Cu8Ni4In3Sn (I4mm)

Cu8Ni4In3Sn was built from Ag2NiSn (P21/m; itself made from Ag3Sn by substitution) by replacing Ag by Cu, then replacing 75% of the Sn by In in an ordered pattern.

How was it computed?
Structure relaxed by r2SCAN in our DFT code. Relaxed separately: the hybrid HSE06 (our DFT code) and the machine-learned potential PET-OMat-S.

Computing times, on virtual CPUs of a shared AMD EPYC server
Method | k-points | One run
r2SCAN (our DFT code) | 6×6×6 | 2.9 min on 1 CPU
r2SCAN (VASP) | 6×6×6 | not given
r2SCAN (our DFT code, second run) | 6×6×6 | 2 min on 1 CPU
HISS (our DFT code) | 6×6×6 | 86 s on 16 CPUs
HSE06 (our DFT code) | 6×6×6 | 3.4 min on 16 CPUs
PET-OMat-S | n/a | under 1 s on 1 CPU
One run is the wall time to compute the 16-atom cell from scratch, at fixed geometry with those k-points, plus any analysis of its bands, orbitals and charges, which differs between methods.

The properties listed below are for a state with no moment on Ni. HSE06 tends to make a metal's bands too wide and its moments too large, so a GGA is often nearer to measurement. The density of states is a broadened average over interpolated bands, and can be 20% or more from the value at the Fermi level itself.

Where are the atoms?
The crystal is tetragonal (I4mm). Its primitive cell in POSCAR format:
Cu8Ni4In3Sn
1.0
-3.9119 3.9119 -0.0003
-3.9119 -3.9119 -0.0003
3.9113 0 7.0055
Ni Cu In Sn
4 8 3 1
Direct
0.2521 0.499 0.0011
0.749 0.0021 0.0011
0.2521 0.0021 0.0011
0.749 0.499 0.0011
0.3752 0.1252 0.7504
0.8807 0.6307 0.7614
0.1225 0.3725 0.245
0.6225 0.8725 0.245
0.5014 0.7479 0.4993
0.9979 0.2514 0.4993
0.9979 0.7479 0.4993
0.5014 0.2514 0.4993
0.3797 0.6297 0.7594
0.8797 0.1297 0.7594
0.1203 0.8703 0.2406
0.6187 0.3687 0.2373

What does the calculation predict?
Property | Method and value
Formation energy (eV/atom) | r2SCAN gives −0.022, HSE06 gives −0.077, PET-OMat-S gives −0.031
Volume per atom (Å³) | r2SCAN gives 13.40, HSE06 gives 13.71, PET-OMat-S gives 13.82
Bulk modulus (GPa) | PET-OMat-S gives 126
Density of states within 0.4 eV of E_F (states/eV per atom) | r2SCAN gives 0.42, HSE06 gives 0.32

It has no band gap in r2SCAN. It has none in HISS or HSE06 either.

What is known of its stability?
At 0 K, PBEsol in our DFT code finds no imaginary vibration at the zone centre.